La5YMo2O12 (P1)

La5YMo2O12 was modelled from Y3MoO6 (R-3) by replacing 83.3% of the Y by La in an ordered pattern.

The geometry is from r2SCAN (500 eV cutoff). Values from the hybrid HSE06 follow a separate relaxation.

Computing times, on virtual CPUs of a shared Intel Xeon server
Method | k-points | One run
r2SCAN | 3×3×3 | 2.5 min on 4 CPUs
HISS | 3×3×3 | 4.3 min on 6 CPUs
HSE06 | 3×3×3 | 2.9 min on 6 CPUs
PBEsol+DMFT (w2dynamics) | 6×6×6 | not given
One run is the wall time to compute the 20-atom cell from scratch, at fixed geometry with those k-points, plus any analysis of its bands, orbitals and charges, which differs between methods. Semilocal runs correct the energies, forces and stresses of HISS and HSE06 for a coarse k-mesh, and a single run's time leaves them out. DMFT's k-points and times are for primitive cells, which can have fewer atoms, and one run covers its bands and all the iterations of its loop.

The HSE06 k-mesh is coarse, which can put its gap about 0.05 eV off. Bulk La5YMo2O12 was computed with parallel spins. At its relaxed geometry under PBEsol, one antiparallel start ends about 20 meV per magnetic atom lower, so the moment, gap and stability given are not the ground state's.

The crystal is triclinic, P1 (No. 1), with a = 6.817 Å, b = 6.862 Å, c = 6.865 Å, α = 94.0°, β = 94.3°, γ = 94.4°. Its sites are O (0.196, 0.432, 0.594), (0.796, 0.559, 0.422), (0.571, 0.198, 0.436), (0.423, 0.797, 0.560), (0.431, 0.564, 0.194), (0.554, 0.432, 0.803), (0.705, 0.922, 0.048), (0.295, 0.101, 0.952), (0.072, 0.705, 0.928), (0.966, 0.302, 0.072), (0.917, 0.045, 0.703), (0.077, 0.948, 0.295); La (0.931, 0.236, 0.419), (0.068, 0.756, 0.583), (0.416, 0.922, 0.234), (0.573, 0.075, 0.759), (0.766, 0.581, 0.068); Y (0.245, 0.425, 0.933); Mo (0.003, 0.003, 0.998), (0.495, 0.496, 0.500).

Property | r2SCAN | HSE06
Band gap (eV) | 1.28 | 2.53
Formation energy (eV/atom) | −3.209 | −3.080
Spin moment per atom (μB) | 0.30 | 0.30
Volume per atom (Å³) | 15.92 | 15.87

In r2SCAN the valence edge is mainly Mo d. PBEsol in a DFT program disagrees on the band gap, giving 0.06 eV. The hybrid HISS in a DFT program disagrees on the band gap, giving 3.45 eV. Dynamical mean-field theory (PBEsol+DMFT in w2dynamics; U = 3.7 eV and J = 0.53 eV on Mo d; a static U of 8 eV on O p; no 4f states) describes the paramagnet at 600 K. Such results depend on U and J, and a gap is typically 0.6 eV off. The paramagnet is an insulator, whose states are 76% Mo d just below the gap and 55% just above. It has a gap of about 1.6 eV and unscreened d moments of up to 2.8 μB.

At 0 K, r2SCAN finds no imaginary vibration at the zone centre. Its r2SCAN energy of mixing from Y3MoO6 and La3MoO6 in the R-3 structure is +6 meV/atom.